Relaxed structures: LaPtSi2

In LaPtSi2, one Si atom in 16 (3-fold site) was replaced by Ni, Ga or Ge. All runs used one cell of 32 atoms, in which the atoms and the lattice relaxed.

LaPtSi2 (C2/c), relaxed in r2SCAN:
{"group": "C2/c", "cell": {"a": 4.364, "b": 16.934, "c": 4.262, "beta": 90.01}, "sites": [["La", "4e", 0, 0.1057, 0.75], ["Pt", "4e", 0, 0.3193, 0.75], ["Si", "4e", 0, 0.2491, 0.25], ["Si", "4e", 0, 0.4635, 0.75]]}

LaPtSi2 (started in C2/c), relaxed in PBEsol:
{"group": "Cmcm", "cell": {"a": 4.318, "b": 16.782, "c": 4.24}, "sites": [["La", "4c", 0, 0.1056, 0.75], ["Pt", "4c", 0, 0.3199, 0.75], ["Si", "4c", 0, 0.249, 0.25], ["Si", "4c", 0, 0.4638, 0.75]]}

Ni substituting for Si (3-fold site) in LaPtSi2 (C2/c), 1 in 16, relaxed in r2SCAN:
32
Lattice="-8.7206 0 -0.0037 -4.3639 0 -8.4914 -2.1783 -8.489 4.2439" pbc="T T T"
Si -10.904 -0.61 -7.433
Ni -6.544 -0.499 -7.431
Pt -13.077 -5.427 -5.311
Pt -8.721 -5.416 -5.324
Si -10.899 -4.257 -5.318
Si -6.536 -4.268 -5.286
La -8.697 -1.802 -5.329
La -4.386 -1.798 -5.322
La -10.878 -6.691 -3.198
La -6.566 -6.691 -3.177
Si -8.722 -4.229 -3.187
Si -4.362 -4.23 -3.185
Pt -10.904 -3.059 -3.196
Pt -6.54 -3.059 -3.179
Si -6.543 -0.617 -3.177
Si -2.181 -0.617 -3.194
Si -13.073 -7.858 -1.068
Si -8.726 -7.894 -1.126
Pt -8.723 -5.416 -1.051
Pt -4.367 -5.427 -1.064
Si -10.908 -4.268 -1.088
Si -6.545 -4.257 -1.057
La -8.747 -1.802 -1.045
La -4.337 -1.798 -1.049
La -10.9 -6.73 1.057
La -6.54 -6.715 1.058
Si -8.693 -4.227 1.067
Si -4.387 -4.227 1.05
Pt -2.18 -3.141 1.06
Pt -6.54 -3.042 1.058
Si -8.728 -7.858 3.181
Si -4.354 -7.894 3.243

Ni substituting for Si (3-fold site) in LaPtSi2 (C2/c), 1 in 16, relaxed in PBEsol:
32
Lattice="-8.6295 0 -0.0032 -4.3179 0 -8.4501 -2.1558 -8.4076 4.2235" pbc="T T T"
Si -10.79 -0.597 -7.396
Ni -6.475 -0.503 -7.395
Pt -12.942 -5.382 -5.285
Pt -8.629 -5.377 -5.298
Si -10.785 -4.217 -5.289
Si -6.47 -4.227 -5.268
La -8.611 -1.783 -5.303
La -4.336 -1.78 -5.296
La -10.768 -6.63 -3.181
La -6.493 -6.63 -3.161
Si -8.631 -4.192 -3.171
Si -4.316 -4.189 -3.17
Pt -10.788 -3.021 -3.177
Pt -6.473 -3.021 -3.166
Si -6.474 -0.602 -3.173
Si -2.158 -0.602 -3.166
Si -12.936 -7.792 -1.058
Si -8.635 -7.823 -1.127
Pt -4.32 -5.382 -1.058
Si -10.792 -4.227 -1.075
Si -6.476 -4.217 -1.053
Pt -8.632 -5.377 -1.045
La -8.651 -1.783 -1.04
La -4.296 -1.78 -1.043
Si -4.334 -4.186 1.047
La -10.786 -6.663 1.052
La -6.472 -6.649 1.054
Si -8.609 -4.186 1.06
Pt -2.157 -3.085 1.055
Pt -6.472 -3.006 1.054
Si -8.637 -7.792 3.162
Si -4.309 -7.823 3.235

Ga substituting for Si (3-fold site) in LaPtSi2 (C2/c), 1 in 16, relaxed in r2SCAN:
32
Lattice="-8.7357 0 0.0009 -4.367 0 -8.5293 -2.1844 -8.5027 4.2651" pbc="T T T"
Si -10.919 -0.62 -7.462
Ga -6.551 -0.646 -7.463
Pt -13.097 -5.431 -5.328
Pt -8.741 -5.419 -5.329
Si -10.922 -4.261 -5.334
Si -6.549 -4.272 -5.315
La -8.743 -1.807 -5.323
La -4.36 -1.807 -5.324
La -10.934 -6.679 -3.199
La -6.536 -6.679 -3.196
Si -8.735 -4.233 -3.198
Si -4.368 -4.234 -3.198
Pt -10.921 -3.07 -3.201
Pt -6.549 -3.07 -3.194
Si -6.55 -0.624 -3.202
Si -2.185 -0.624 -3.194
Si -13.103 -7.876 -1.062
Pt -8.729 -5.419 -1.067
Pt -4.373 -5.431 -1.067
Si -10.922 -4.272 -1.08
Si -6.549 -4.261 -1.062
La -8.728 -1.807 -1.073
La -4.375 -1.807 -1.073
Si -8.738 -7.859 -1.036
La -10.92 -6.703 1.067
La -6.552 -6.703 1.067
Si -8.721 -4.24 1.071
Si -4.383 -4.24 1.063
Pt -2.184 -3.152 1.066
Pt -6.552 -3.065 1.067
Si -8.736 -7.876 3.196
Si -4.365 -7.859 3.169

Ga substituting for Si (3-fold site) in LaPtSi2 (C2/c), 1 in 16, relaxed in PBEsol:
32
Lattice="-8.6373 0 0.0007 -4.318 0 -8.493 -2.1597 -8.4237 4.2469" pbc="T T T"
Si -10.796 -0.608 -7.431
Ga -6.477 -0.628 -7.431
Pt -12.95 -5.39 -5.306
Pt -8.642 -5.377 -5.307
Si -10.799 -4.22 -5.311
Si -6.475 -4.231 -5.294
La -8.644 -1.789 -5.298
La -4.311 -1.789 -5.299
La -10.811 -6.617 -3.186
La -6.463 -6.617 -3.183
Si -8.637 -4.195 -3.184
Si -4.318 -4.197 -3.185
Pt -10.798 -3.033 -3.187
Pt -6.476 -3.033 -3.181
Si -6.476 -0.612 -3.186
Si -2.161 -0.612 -3.183
Si -12.955 -7.81 -1.057
Pt -8.632 -5.377 -1.062
Pt -4.324 -5.39 -1.063
Si -10.799 -4.231 -1.074
Si -6.476 -4.22 -1.057
La -8.63 -1.789 -1.07
La -4.326 -1.789 -1.07
Si -8.641 -7.793 -1.032
La -10.797 -6.646 1.063
La -6.478 -6.644 1.062
Si -8.623 -4.201 1.066
Si -4.333 -4.201 1.059
Pt -2.159 -3.11 1.062
Pt -6.478 -3.027 1.062
Si -8.638 -7.81 3.182
Si -4.315 -7.793 3.156

Ge substituting for Si (3-fold site) in LaPtSi2 (C2/c), 1 in 16, relaxed in r2SCAN:
32
Lattice="-8.723 0 0.0007 -4.3608 0 -8.5471 -2.1811 -8.4842 4.2739" pbc="T T T"
Si -10.903 -0.619 -7.478
Ge -6.542 -0.604 -7.478
Pt -13.079 -5.421 -5.335
Pt -8.728 -5.411 -5.341
Si -10.905 -4.25 -5.345
Si -6.539 -4.264 -5.327
La -8.718 -1.8 -5.341
La -4.365 -1.798 -5.341
La -10.903 -6.684 -3.205
La -6.542 -6.684 -3.204
Si -8.723 -4.226 -3.205
Si -4.361 -4.227 -3.205
Pt -10.905 -3.064 -3.208
Pt -6.541 -3.064 -3.201
Si -6.543 -0.62 -3.186
Si -2.18 -0.62 -3.224
Si -13.082 -7.863 -1.077
Pt -8.718 -5.411 -1.068
Pt -4.367 -5.421 -1.074
Si -10.907 -4.264 -1.082
Si -6.54 -4.25 -1.065
La -8.727 -1.8 -1.068
La -4.357 -1.798 -1.069
Si -8.725 -7.844 -1.007
La -10.904 -6.682 1.069
La -6.542 -6.689 1.069
Si -8.709 -4.235 1.076
Si -4.375 -4.235 1.062
Pt -6.542 -3.058 1.069
Pt -2.181 -3.132 1.069
Si -4.36 -7.844 3.145
Si -8.726 -7.863 3.216

Ge substituting for Si (3-fold site) in LaPtSi2 (C2/c), 1 in 16, relaxed in PBEsol:
32
Lattice="-8.6316 0 -0.0002 -4.316 0 -8.5028 -2.1578 -8.4078 4.2513" pbc="T T T"
Si -10.79 -0.609 -7.44
Ge -6.474 -0.593 -7.44
Pt -12.943 -5.38 -5.31
Pt -8.636 -5.371 -5.313
Si -10.791 -4.213 -5.317
Si -6.471 -4.226 -5.302
La -8.629 -1.783 -5.313
La -4.318 -1.781 -5.312
La -10.791 -6.623 -3.19
La -6.472 -6.623 -3.188
Si -8.632 -4.188 -3.189
Si -4.316 -4.189 -3.189
Pt -10.791 -3.028 -3.191
Pt -6.473 -3.028 -3.186
Si -6.474 -0.611 -3.17
Si -2.157 -0.611 -3.207
Si -12.945 -7.798 -1.072
Pt -8.627 -5.371 -1.064
Pt -4.321 -5.38 -1.067
Si -10.792 -4.226 -1.075
Si -6.472 -4.213 -1.06
La -8.634 -1.783 -1.065
La -4.313 -1.781 -1.065
Si -8.633 -7.78 -1.006
La -10.79 -6.625 1.063
La -6.474 -6.63 1.063
Si -8.62 -4.196 1.068
Si -4.328 -4.196 1.058
Pt -2.158 -3.088 1.063
Pt -6.474 -3.023 1.063
Si -4.314 -7.78 3.131
Si -8.634 -7.798 3.197
